CoPt3Ni2Si3 (P3m1)

The starting structure is that of NiSi2 (Fm-3m), with 1/3 of the Ni replaced by Co and 1/2 of the Si replaced by Pt in one ordered arrangement.

PBE: plane-wave DFT (VASP), gave the structure
r2SCAN: meta-GGA DFT (VASP), at the PBE geometry

Computing times, on virtual CPUs of a shared server
Method | k-points | Work | Runs | Total CPU time
r2SCAN (VASP) | 11×11×3 | 2 cells of 9 atoms, fixed geometry | 11 | 93 min
This crystal was computed as one of a series. A total includes any relaxation, mostly from another method's geometry, and further runs for band edges, spin states, other properties or references, whose cells and meshes can differ.

A machine-learned potential finds that this structure, once disturbed, distorts and gains at least 129 meV per atom. The density of states is a broadened average over interpolated bands, and can be 20% or more from the value at the Fermi level itself. Bulk CoPt3Ni2Si3 was computed with parallel spins. At its relaxed geometry under PBE, one antiparallel start ends about 25 meV per magnetic atom higher, and no other order was tried.

Trigonal, P3m1 (No. 156), with a = 3.456 Å, c = 12.828 Å
Si 1a (0, 0, 0.7645), 1b (1/3, 2/3, 0.5611), 1a (0, 0, 0.2347)
Co 1a (0, 0, 0.9969)
Ni 1c (2/3, 1/3, 0.6654), 1b (1/3, 2/3, 0.3246)
Pt 1c (2/3, 1/3, 0.8687), 1c (2/3, 1/3, 0.4610), 1b (1/3, 2/3, 0.1232)

Method | Formation energy (eV/atom) | Spin moment per atom (μB) | Volume per atom (Å³) | Density of states at E_F (states/eV per atom)
PBE | −0.271 | 0.22 | 14.75 | 0.61
r2SCAN | n/a | 0.23 | n/a | 0.41

It has no band gap in PBE. In Quantum ESPRESSO, PBE gives a density of states at E_F of 0.70 states/eV per atom. Local-orbital vdW-DF-C09 in the program SIESTA disagrees on the density of states at E_F, giving 0.88 states/eV per atom. The machine-learned potential SevenNet-l3i5 has no result, as it relaxes the parent to another structure.